Relaxed structures: Y2ScInN4

A uniaxial stress strained Y2ScInN4 along [001]. Positive strain is tensile. Indices refer to the conventional cell of the ordered crystal (C2/m). On the hexagonal axes of the simpler crystal in which Sc and In aren't told apart, [001] is of the type <10-10>. The atoms and the rest of the lattice relaxed, so that the only stress is the imposed one.

Y2ScInN4 (C2/m), -2.4% uniaxial strain along [001], relaxed in PBEsol:
{"group": "C2/m", "cell": {"a": 10.98, "b": 3.371, "c": 5.669, "beta": 99.84}, "sites": [["In", "2b", 0, 0.5, 0], ["N", "4i", 0.1194, 0.5, 0.3829], ["N", "4i", 0.1238, 0, 0.8633], ["Sc", "2c", 0, 0, 0.5], ["Y", "4i", 0.2494, 0, 0.25]]}

Y2ScInN4 (C2/m), -1.2% uniaxial strain along [001], relaxed in PBEsol:
{"group": "C2/m", "cell": {"a": 10.949, "b": 3.358, "c": 5.738, "beta": 99.81}, "sites": [["In", "2b", 0, 0.5, 0], ["N", "4i", 0.1199, 0.5, 0.3845], ["N", "4i", 0.1234, 0, 0.8646], ["Sc", "2c", 0, 0, 0.5], ["Y", "4i", 0.2491, 0, 0.2499]]}

Y2ScInN4 (C2/m), +1.2% uniaxial strain along [001], relaxed in PBEsol:
{"group": "C2/m", "cell": {"a": 10.888, "b": 3.336, "c": 5.878, "beta": 99.65}, "sites": [["In", "2b", 0, 0.5, 0], ["N", "4i", 0.1207, 0.5, 0.3879], ["N", "4i", 0.1227, 0, 0.8673], ["Sc", "2c", 0, 0, 0.5], ["Y", "4i", 0.2488, 0, 0.2501]]}

Y2ScInN4 (C2/m), +2.4% uniaxial strain along [001], relaxed in PBEsol:
{"group": "C2/m", "cell": {"a": 10.858, "b": 3.325, "c": 5.947, "beta": 99.48}, "sites": [["In", "2b", 0, 0.5, 0], ["N", "4i", 0.1212, 0.5, 0.3897], ["N", "4i", 0.1224, 0, 0.8687], ["Sc", "2c", 0, 0, 0.5], ["Y", "4i", 0.2487, 0, 0.2503]]}

Y2ScInN4 (C2/m), +2.4% uniaxial strain along [001], other dimensions held, relaxed in PBEsol:
{"group": "C2/m", "cell": {"a": 10.926, "b": 3.346, "c": 5.947, "beta": 99.99}, "sites": [["In", "2b", 0, 0.5, 0], ["N", "4i", 0.1209, 0.5, 0.3885], ["N", "4i", 0.1228, 0, 0.8677], ["Sc", "2c", 0, 0, 0.5], ["Y", "4i", 0.2487, 0, 0.2501]]}
